Relaxed structures: WSiC2

In WSiC2, one W atom in 8 (site 2 of 2) was replaced by V or Mo. All runs used one cell of 32 atoms, in which the atoms and the lattice relaxed.

WSiC2 (P3m1), relaxed in r2SCAN (VASP):
{"group": "P3m1", "cell": {"a": 3.093, "c": 11.113}, "sites": [["C", "1a", 0, 0, 0.7566], ["C", "1b", "1/3", "2/3", 0.0302], ["C", "1b", "1/3", "2/3", 0.4802], ["C", "1c", "2/3", "1/3", 0.2531], ["Si", "1b", "1/3", "2/3", 0.1996], ["Si", "1c", "2/3", "1/3", 0.426], ["W", "1a", 0, 0, 0.9353], ["W", "1b", "1/3", "2/3", 0.6709]]}

WSiC2 (P3m1), relaxed in rev-vdW-DF2 (CP2K):
{"group": "P3m1", "cell": {"a": 3.092, "c": 11.135}, "sites": [["C", "1a", 0, 0, 0.5187], ["C", "1a", 0, 0, 0.9703], ["C", "1b", "1/3", "2/3", 0.7468], ["C", "1c", "2/3", "1/3", 0.2433], ["Si", "1a", 0, 0, 0.801], ["Si", "1b", "1/3", "2/3", 0.5736], ["W", "1a", 0, 0, 0.329], ["W", "1c", "2/3", "1/3", 0.0653]]}

V substituting for W (site 2 of 2) in WSiC2 (P3m1), 1 in 8, relaxed in r2SCAN (VASP):
{"group": "P3m1", "cell": {"a": 6.201, "c": 10.992}, "sites": [["C", "1a", 0, 0, 0.0277], ["C", "1a", 0, 0, 0.4838], ["C", "1b", "1/3", "2/3", 0.744], ["C", "1c", "2/3", "1/3", 0.2539], ["C", "3d", 0.0003, 0.5001, 0.4832], ["C", "3d", 0.0068, 0.5034, 0.0294], ["C", "3d", 0.1665, 0.3331, 0.2545], ["C", "3d", 0.3174, 0.1587, 0.7529], ["Si", "1a", 0, 0, 0.1992], ["Si", "1c", "2/3", "1/3", 0.428], ["Si", "3d", 0.0008, 0.5004, 0.2], ["Si", "3d", 0.1656, 0.3311, 0.4289], ["V", "1a", 0, 0, 0.6705], ["W", "1b", "1/3", "2/3", 0.9294], ["W", "3d", 0.3384, 0.1692, 0.9335], ["W", "3d", 0.5053, 0.0106, 0.6748]]}

V substituting for W (site 2 of 2) in WSiC2 (P3m1), 1 in 8, relaxed in PBEsol (VASP):
{"group": "P3m1", "cell": {"a": 6.18, "c": 10.978}, "sites": [["C", "1a", 0, 0, 0.0274], ["C", "1a", 0, 0, 0.4846], ["C", "1b", "1/3", "2/3", 0.744], ["C", "1c", "2/3", "1/3", 0.2541], ["C", "3d", 0.0004, 0.5002, 0.4842], ["C", "3d", 0.0071, 0.5036, 0.0288], ["C", "3d", 0.1666, 0.3331, 0.2547], ["C", "3d", 0.3162, 0.1581, 0.753], ["Si", "1a", 0, 0, 0.1992], ["Si", "1c", "2/3", "1/3", 0.4284], ["Si", "3d", 0.0008, 0.5004, 0.1999], ["Si", "3d", 0.1656, 0.3311, 0.4293], ["V", "1a", 0, 0, 0.6697], ["W", "1b", "1/3", "2/3", 0.9284], ["W", "3d", 0.3382, 0.1691, 0.933], ["W", "3d", 0.5054, 0.0109, 0.6745]]}

Mo substituting for W (site 2 of 2) in WSiC2 (P3m1), 1 in 8, relaxed in r2SCAN (VASP) (doubtful: the cells may differ in a second way, such as a distortion that only some of them made, so their differences needn't come from the stated change):
{"group": "P3m1", "cell": {"a": 6.188, "c": 11.098}, "sites": [["C", "1a", 0, 0, 0.0305], ["C", "1a", 0, 0, 0.4769], ["C", "1b", "1/3", "2/3", 0.7427], ["C", "1c", "2/3", "1/3", 0.2529], ["C", "3d", 0.0006, 0.5003, 0.4814], ["C", "3d", 0.0102, 0.5051, 0.0297], ["C", "3d", 0.1669, 0.3339, 0.2532], ["C", "3d", 0.3208, 0.1604, 0.7605], ["Mo", "1a", 0, 0, 0.6657], ["Si", "1a", 0, 0, 0.2002], ["Si", "1c", "2/3", "1/3", 0.4267], ["Si", "3d", 0.0008, 0.5004, 0.1994], ["Si", "3d", 0.1667, 0.3334, 0.4264], ["W", "1b", "1/3", "2/3", 0.9277], ["W", "3d", 0.3373, 0.1687, 0.9377], ["W", "3d", 0.5068, 0.0136, 0.6733]]}

Mo substituting for W (site 2 of 2) in WSiC2 (P3m1), 1 in 8, relaxed in PBEsol (VASP) (doubtful: the cells may differ in a second way, such as a distortion that only some of them made, so their differences needn't come from the stated change):
{"group": "P3m1", "cell": {"a": 6.166, "c": 11.085}, "sites": [["C", "1a", 0, 0, 0.0305], ["C", "1a", 0, 0, 0.4778], ["C", "1b", "1/3", "2/3", 0.7426], ["C", "1c", "2/3", "1/3", 0.2532], ["C", "3d", 0.0007, 0.5004, 0.4825], ["C", "3d", 0.0103, 0.5052, 0.0292], ["C", "3d", 0.167, 0.334, 0.2535], ["C", "3d", 0.32, 0.16, 0.7602], ["Mo", "1a", 0, 0, 0.6652], ["Si", "1a", 0, 0, 0.2003], ["Si", "1c", "2/3", "1/3", 0.4271], ["Si", "3d", 0.0007, 0.5003, 0.1992], ["Si", "3d", 0.1668, 0.3336, 0.4268], ["W", "1b", "1/3", "2/3", 0.9266], ["W", "3d", 0.3368, 0.1684, 0.9372], ["W", "3d", 0.5068, 0.0136, 0.6729]]}

Mo substituting for W (site 2 of 2) in WSiC2 (P3m1), 1 in 8, relaxed in rev-vdW-DF2 (CP2K) (doubtful: the cells may differ in a second way, such as a distortion that only some of them made, so their differences needn't come from the stated change):
{"group": "P3m1", "cell": {"a": 6.185, "c": 11.125}, "sites": [["C", "1a", 0, 0, 0.0306], ["C", "1a", 0, 0, 0.4776], ["C", "1b", "1/3", "2/3", 0.7429], ["C", "1c", "2/3", "1/3", 0.2528], ["C", "3d", 0.0007, 0.5003, 0.4824], ["C", "3d", 0.0098, 0.5049, 0.0291], ["C", "3d", 0.167, 0.334, 0.2533], ["C", "3d", 0.3225, 0.1613, 0.7609], ["Mo", "1a", 0, 0, 0.6661], ["Si", "1a", 0, 0, 0.2], ["Si", "1c", "2/3", "1/3", 0.4269], ["Si", "3d", 0.0007, 0.5004, 0.1987], ["Si", "3d", 0.1667, 0.3335, 0.4268], ["W", "1b", "1/3", "2/3", 0.9268], ["W", "3d", 0.3364, 0.1682, 0.9373], ["W", "3d", 0.5067, 0.0133, 0.673]]}
